Orthorhombic Sr3ZnHF7 from first principles

Sr3ZnHF7 was modelled from Sr3CaHF7 (Amm2; itself made from SrF2 by substitution) by replacing Ca by Zn.

How was it computed?
GPAW relaxed the cell in PBEsol, with GPAW's PBE PAW data sets, plane waves to 600 eV, Gaussian smearing of 0.02 eV. That geometry also served for the hybrid HSE06@PBE (GPAW). A copy was also relaxed with the machine-learned potential SevenNet-0.

Computing times, on virtual CPUs of a shared server
Method | k-points | One run
PBEsol (GPAW) | 6×4×4 | 2.7 min on 2 CPUs
HSE06@PBE (GPAW) | 4×2×2 | 2.7 min on 2 CPUs
SevenNet-0 | n/a | under 1 s on 1 CPU
One run is the wall time to compute the 12-atom cell from scratch, at fixed geometry with those k-points, plus any analysis of its bands, orbitals and charges, which differs between methods.

A machine-learned potential finds that this structure, once disturbed, distorts and gains at least 69 meV per atom.

Where are the atoms?
{"space_group": "Amm2 (No. 38)", "abc_angstrom": [3.845, 8.024, 11.55], "angles": [90, 90, 90], "sites": [["H", "2a", 0, 0, 0.5619], ["F", "4e", 0.5, 0.2664, 0.1335], ["F", "4e", 0.5, 0.2294, 0.3985], ["F", "2a", 0, 0, 0.8663], ["F", "2a", 0, 0, 0.3626], ["F", "2a", 0, 0, 0.1243], ["Zn", "2b", 0.5, 0, 0.5038], ["Sr", "4d", 0, 0.2431, 0.257], ["Sr", "2b", 0.5, 0, 0.0031]]}

What does the calculation predict?
Property | PBEsol | HSE06@PBE | SevenNet-0
Band gap (eV) | 2.81 | 4.18 | n/a
Formation energy (eV/atom) | −3.062 | n/a | −3.041
Volume per atom (Å³) | 14.85 | n/a | 15.73
Harmonic-mean hole mass (m_e) | 2.31 | n/a | n/a

In PBEsol the gap is nearly direct; the valence edge is mainly F p and H s; the conduction edge is mainly Zn s and F p.

What is known of its stability?
At 0 K, SevenNet-0 finds it unstable, with imaginary vibration at the zone centre (down to 173i cm⁻¹).